ZrNbC2 (P-3m1)

This crystal was derived from TaNbC2 (P-3m1; itself made from TaN by substitution) by replacing Ta by Zr.

We optimised the atoms and lattice with plane-wave PBEsol, keeping the symmetry. For comparison we relaxed it with the machine-learned potential MACE-MPA-0.

Computing times, on virtual CPUs of a shared Intel Xeon (Granite Rapids) server
Method | k-points | One run
PBEsol | 14×14×7 | 22 s on 1 CPU
r2SCAN | 14×14×7 | 13 s on 1 CPU
MACE-MPA-0 | n/a | under 1 s on 1 CPU
One run is the wall time to compute the 4-atom cell from scratch, at fixed geometry with those k-points, plus any analysis of its bands, orbitals and charges, which differs between methods.

The formation energy's elemental references include diamond-cubic C. The plasma energy is the unscreened one, from the bands' slopes on the Fermi surface, which was sampled on a fine grid of its own, and not on the k-mesh. It is not the plasmon's energy, which is shifted by transitions between bands. Among metals that have been measured, Drude fits to optical data mostly come within 10% of such values for simple and noble metals. They are up to about 40% lower for transition metals and their compounds, and lower still for strongly correlated ones. The mean over directions is a root mean square. The product ρλ of resistivity and mean free path follows from the Fermi surface alone, which was sampled on a fine grid of its own, and not on the k-mesh. It assumes one mean free path λ for all electrons, and gives neither ρ nor λ by itself. The smaller it is, the less resistivity a thin film's or wire's surfaces add. As a guide to real films it is rough: among metals that have been measured, fits to resistivity against thickness match it for some, and are larger for most, at times tenfold. The mean over directions is a harmonic one.

Property | PBEsol | MACE-MPA-0
Formation energy (eV/atom) | −0.299 | −0.257
Volume per atom (Å³) | 12.46 | 12.81
Drude plasma energy (mean over directions), in eV | 4.73 | n/a
Resistivity times mean free path, ρλ (mean over directions), in 10⁻¹⁶ Ω m² | 12.3 | n/a

It has no band gap in PBEsol, and the states at the Fermi level are mainly Nb d, C p and Zr d.

A sample of this composition has been made, with a cell that fits Fm-3m (Demirskyi et al., 2019).

At 0 K, PBEsol finds it unstable, with imaginary vibration at the zone centre (down to 26i cm⁻¹).

Trigonal, P-3m1 (No. 164), with a = 3.196 Å, c = 5.636 Å
C 2d (1/3, 2/3, 0.236)
Nb 1a (0, 0, 0)
Zr 1b (0, 0, 1/2)